Relaxed structures: MgSc2Al9

One point defect at a time was put into MgSc2Al9: Al-on-Mg antisite; Sc vacancy; Al-on-Sc antisite. The perfect cell has 48 atoms. Its lattice was held, and the atoms relaxed.

A neutral Al-on-Mg antisite in MgSc2Al9 (P4/mmm), 48-atom cell, relaxed in r2SCAN:
{"group": "I4/mmm", "cell": {"a": 8.171, "c": 24.644}, "sites": [["Al", "2a", 0, 0, 0], ["Al", "8h", 0.2466, 0.2466, 0], ["Al", "16m", 0.2498, 0.2498, 0.1662], ["Al", "16n", 0, 0.2467, 0.0822], ["Al", "16n", 0, 0.2503, 0.4173], ["Al", "16n", 0, 0.2504, 0.2501], ["Mg", "2b", 0, 0, 0.5], ["Mg", "4c", 0, 0.5, 0], ["Sc", "4e", 0, 0, 0.1682], ["Sc", "4e", 0, 0, 0.3328], ["Sc", "8g", 0, 0.5, 0.1671]]}

A neutral Al-on-Mg antisite in MgSc2Al9 (P4/mmm), 48-atom cell, relaxed in PBEsol:
{"group": "I4/mmm", "cell": {"a": 8.155, "c": 24.621}, "sites": [["Al", "2a", 0, 0, 0], ["Al", "8h", 0.2468, 0.2468, 0], ["Al", "16m", 0.2498, 0.2498, 0.1666], ["Al", "16n", 0, 0.2472, 0.0829], ["Al", "16n", 0, 0.2503, 0.4167], ["Al", "16n", 0, 0.2504, 0.2501], ["Mg", "2b", 0, 0, 0.5], ["Mg", "4c", 0, 0.5, 0], ["Sc", "4e", 0, 0, 0.1684], ["Sc", "4e", 0, 0, 0.3324], ["Sc", "8g", 0, 0.5, 0.1675]]}

A neutral Al-on-Mg antisite in MgSc2Al9 (P4/mmm), 48-atom cell, relaxed in r2SCAN+D3(BJ)-ATM:
{"group": "I4/mmm", "cell": {"a": 8.136, "c": 24.513}, "sites": [["Al", "2a", 0, 0, 0], ["Al", "8h", 0.2467, 0.2467, 0], ["Al", "16m", 0.2498, 0.2498, 0.1662], ["Al", "16n", 0, 0.2469, 0.0821], ["Al", "16n", 0, 0.2503, 0.4174], ["Al", "16n", 0, 0.2504, 0.2501], ["Mg", "2b", 0, 0, 0.5], ["Mg", "4c", 0, 0.5, 0], ["Sc", "4e", 0, 0, 0.1681], ["Sc", "4e", 0, 0, 0.3329], ["Sc", "8g", 0, 0.5, 0.167]]}

A neutral Sc vacancy in MgSc2Al9 (P4/mmm), 48-atom cell, relaxed in r2SCAN:
{"group": "I4mm", "cell": {"a": 8.171, "c": 24.644}, "sites": [["Al", "8c", 0.2438, 0.2438, 0.1668], ["Al", "8c", 0.2493, 0.2493, 0.3324], ["Al", "8c", 0.25, 0.25, 0.0003], ["Al", "8d", 0, 0.2437, 0.0856], ["Al", "8d", 0, 0.2438, 0.2477], ["Al", "8d", 0, 0.249, 0.4167], ["Al", "8d", 0, 0.2494, 0.9172], ["Al", "8d", 0, 0.2499, 0.5835], ["Al", "8d", 0, 0.2519, 0.7493], ["Mg", "2a", 0, 0, 0.001], ["Mg", "2a", 0, 0, 0.4998], ["Mg", "4b", 0, 0.5, 0.0012], ["Sc", "2a", 0, 0, 0.3322], ["Sc", "2a", 0, 0, 0.6673], ["Sc", "2a", 0, 0, 0.8312], ["Sc", "4b", 0, 0.5, 0.1671], ["Sc", "4b", 0, 0.5, 0.3331]]}

A neutral Sc vacancy in MgSc2Al9 (P4/mmm), 48-atom cell, relaxed in PBEsol:
{"group": "I4mm", "cell": {"a": 8.155, "c": 24.621}, "sites": [["Al", "8c", 0.2442, 0.2442, 0.1671], ["Al", "8c", 0.2493, 0.2493, 0.3321], ["Al", "8c", 0.2499, 0.2499, 0.5003], ["Al", "8d", 0, 0.2436, 0.0864], ["Al", "8d", 0, 0.2438, 0.2477], ["Al", "8d", 0, 0.2489, 0.416], ["Al", "8d", 0, 0.2494, 0.9166], ["Al", "8d", 0, 0.2498, 0.5841], ["Al", "8d", 0, 0.2519, 0.7493], ["Mg", "2a", 0, 0, 0.0011], ["Mg", "2a", 0, 0, 0.4996], ["Mg", "4b", 0, 0.5, 0.0013], ["Sc", "2a", 0, 0, 0.3317], ["Sc", "2a", 0, 0, 0.6676], ["Sc", "2a", 0, 0, 0.8308], ["Sc", "4b", 0, 0.5, 0.1675], ["Sc", "4b", 0, 0.5, 0.3328]]}

A neutral Sc vacancy in MgSc2Al9 (P4/mmm), 48-atom cell, relaxed in r2SCAN+D3(BJ)-ATM:
{"group": "I4mm", "cell": {"a": 8.136, "c": 24.513}, "sites": [["Al", "8c", 0.2438, 0.2438, 0.1667], ["Al", "8c", 0.2493, 0.2493, 0.3325], ["Al", "8c", 0.2499, 0.2499, 0.0003], ["Al", "8d", 0, 0.2436, 0.0856], ["Al", "8d", 0, 0.2437, 0.2477], ["Al", "8d", 0, 0.249, 0.4168], ["Al", "8d", 0, 0.2494, 0.9172], ["Al", "8d", 0, 0.25, 0.5834], ["Al", "8d", 0, 0.2519, 0.7493], ["Mg", "2a", 0, 0, 0.0009], ["Mg", "2a", 0, 0, 0.4999], ["Mg", "4b", 0, 0.5, 0.0012], ["Sc", "2a", 0, 0, 0.3323], ["Sc", "2a", 0, 0, 0.6672], ["Sc", "2a", 0, 0, 0.8313], ["Sc", "4b", 0, 0.5, 0.167], ["Sc", "4b", 0, 0.5, 0.3331]]}

A neutral Al-on-Sc antisite in MgSc2Al9 (P4/mmm), 48-atom cell, relaxed in r2SCAN:
{"group": "I4mm", "cell": {"a": 8.171, "c": 24.644}, "sites": [["Al", "2a", 0, 0, 0.1677], ["Al", "8c", 0.2465, 0.2465, 0.1666], ["Al", "8c", 0.2492, 0.2492, 0.333], ["Al", "8c", 0.25, 0.25, 0.5002], ["Al", "8d", 0, 0.2448, 0.0851], ["Al", "8d", 0, 0.2469, 0.2486], ["Al", "8d", 0, 0.2483, 0.4167], ["Al", "8d", 0, 0.2502, 0.9174], ["Al", "8d", 0, 0.2503, 0.583], ["Al", "8d", 0, 0.2512, 0.7494], ["Mg", "2a", 0, 0, 0.0002], ["Mg", "2a", 0, 0, 0.4997], ["Mg", "4b", 0, 0.5, 0.0006], ["Sc", "2a", 0, 0, 0.3324], ["Sc", "2a", 0, 0, 0.6672], ["Sc", "2a", 0, 0, 0.8317], ["Sc", "4b", 0, 0.5, 0.1671], ["Sc", "4b", 0, 0.5, 0.3331]]}

A neutral Al-on-Sc antisite in MgSc2Al9 (P4/mmm), 48-atom cell, relaxed in PBEsol:
{"group": "I4mm", "cell": {"a": 8.155, "c": 24.621}, "sites": [["Al", "2a", 0, 0, 0.168], ["Al", "8c", 0.2473, 0.2473, 0.1669], ["Al", "8c", 0.2493, 0.2493, 0.3327], ["Al", "8c", 0.2498, 0.2498, 0.5001], ["Al", "8d", 0, 0.2459, 0.0854], ["Al", "8d", 0, 0.2475, 0.2489], ["Al", "8d", 0, 0.2482, 0.416], ["Al", "8d", 0, 0.25, 0.9168], ["Al", "8d", 0, 0.2502, 0.5836], ["Al", "8d", 0, 0.2512, 0.7495], ["Mg", "2a", 0, 0, 0.0004], ["Mg", "2a", 0, 0, 0.4995], ["Mg", "4b", 0, 0.5, 0.0004], ["Sc", "2a", 0, 0, 0.332], ["Sc", "2a", 0, 0, 0.6675], ["Sc", "2a", 0, 0, 0.8313], ["Sc", "4b", 0, 0.5, 0.1675], ["Sc", "4b", 0, 0.5, 0.3329]]}

A neutral Al-on-Sc antisite in MgSc2Al9 (P4/mmm), 48-atom cell, relaxed in r2SCAN+D3(BJ)-ATM:
{"group": "I4mm", "cell": {"a": 8.136, "c": 24.513}, "sites": [["Al", "2a", 0, 0, 0.1676], ["Al", "8c", 0.2465, 0.2465, 0.1666], ["Al", "8c", 0.2492, 0.2492, 0.333], ["Al", "8c", 0.25, 0.25, 0.0002], ["Al", "8d", 0, 0.2449, 0.085], ["Al", "8d", 0, 0.2469, 0.2487], ["Al", "8d", 0, 0.2484, 0.4168], ["Al", "8d", 0, 0.2502, 0.9174], ["Al", "8d", 0, 0.2504, 0.583], ["Al", "8d", 0, 0.2512, 0.7494], ["Mg", "2a", 0, 0, 0.0001], ["Mg", "2a", 0, 0, 0.4997], ["Mg", "4b", 0, 0.5, 0.0006], ["Sc", "2a", 0, 0, 0.3325], ["Sc", "2a", 0, 0, 0.6671], ["Sc", "2a", 0, 0, 0.8317], ["Sc", "4b", 0, 0.5, 0.167], ["Sc", "4b", 0, 0.5, 0.3331]]}
